Crystal record: NdMn5Cu2O12 (Immm)

The starting structure is Materials Project mp-1220123.

VASP relaxed the atoms and the lattice in PBE+U, with PBE PAW potentials (O, Mn_pv, Cu, Nd_3), a 520 eV cutoff, Gaussian smearing of 0.05 eV, U = 3.9 eV on Mn d and 4×4×4 k-points along the computed cell's own vectors. r2SCAN was run once at that geometry, with no U, from the same starting spins. The spins are collinear and spin–orbit coupling is left out, so no moment has an orbital part. An atom's moment is the part within a sphere round it, so the atoms' moments needn't add up to the cell's. In a test, such moments on V to Ni lay typically 0.2 to 0.4 μB from measured ordered moments. In a test, a search of spin orders like the one below ended with antiparallel spins for three in four known antiferromagnets, and with parallel ones for seven in eight ferromagnets.

Computing times, on virtual CPUs of a shared Intel Xeon server
Method | k-points | Work | Runs | Total CPU time
PBE+U (VASP) | 4×4×4 | 1 cell of 20 atoms, relaxed | 6 | 2.4 h
r2SCAN (VASP) | 4×4×4 | 1 cell of 20 atoms, fixed geometry | 1 | 34 min
A total includes any relaxation, mostly from another method's geometry, and further runs for band edges, spin states, other properties or references, whose cells and meshes can differ.

The 4f electrons of Nd are frozen in the core, as in Nd³⁺, so no computed moment includes theirs. By Hund's rules the free ion has 3.27 μB, from spin and orbit together, and a crystal's field can lower that. In a metal, r2SCAN tends to overstate moments. The PBE+U formation energy is against the pure elements, each relaxed by the same method but with no U on Mn. It includes the fitted corrections of Wang et al. (2021) that the Materials Project uses: −0.687 eV for each O and −1.668 eV for each Mn. In a test on known compounds, such values lay typically 0.05 eV per atom from measured enthalpies, and over 0.18 in one case of ten. It doesn't show whether the crystal is stable against other compounds.

The crystal is orthorhombic (Immm). Its 20-atom cell in fractional coordinates:
a, b, c = 6.486, 6.486, 6.486 Å; α, β, γ = 110.33°, 109.48°, 108.61°
O 0.3113 0.8235 0.1348
O 0.3113 0.1765 0.4878
O 0.6887 0.8235 0.5122
O 0.6887 0.1765 0.8652
O 0.1695 0.8665 0.697
O 0.8305 0.5276 0.697
O 0.1695 0.4724 0.303
O 0.8305 0.1335 0.303
O 0.4753 0.3028 0.1726
O 0.1302 0.3028 0.8274
O 0.8698 0.6972 0.1726
O 0.5247 0.6972 0.8274
Mn 0 0.5 0
Mn 0.5 0.5 0.5
Mn 0 0 0.5
Mn 0.5 0 0
Mn 0.5 0.5 0
Cu 0.5 0 0.5
Cu 0 0.5 0.5
Nd 0 0 0

Spin moments in μB, without the 4f electrons of Nd, in the same order of atoms:
PBE+U: −0.02 −0.02 −0.02 −0.02 −0.02 −0.02 −0.02 −0.02 −0.10 −0.10 −0.10 −0.10 3.82 3.82 3.82 3.82 4.07 0.29 0.37 0.01
r2SCAN: 0.06 0.06 0.06 0.06 0.04 0.04 0.04 0.04 −0.03 −0.03 −0.03 −0.03 3.52 3.52 3.52 3.52 3.93 0.53 0.56 0.01

Net spin moment of the 20-atom cell, without the 4f electrons of Nd: PBE+U gives 19.98 μB, r2SCAN gives 19.99 μB
Formation energy: PBE+U gives −1.979 eV/atom
Volume: PBE+U gives 10.50 Å³ per atom

In PBE+U the state given has parallel spins, and no gap or one of under 0.1 eV. Its spins started with sizes of 5 μB on Mn and 1 μB on Cu. The crystal was first relaxed from a start with parallel spins, and two other patterns of signs were then tried at that geometry. The first state is the one given. The nearest other had antiparallel spins that don't cancel, with a net moment of 10.19 μB for this cell, and lay 34 meV per atom of Cu or Mn above it. An order that wasn't tried may lie lower. The relaxation kept the symmetry of the atoms and their starting spins. Any distortions of under 0.02 Å were then averaged out.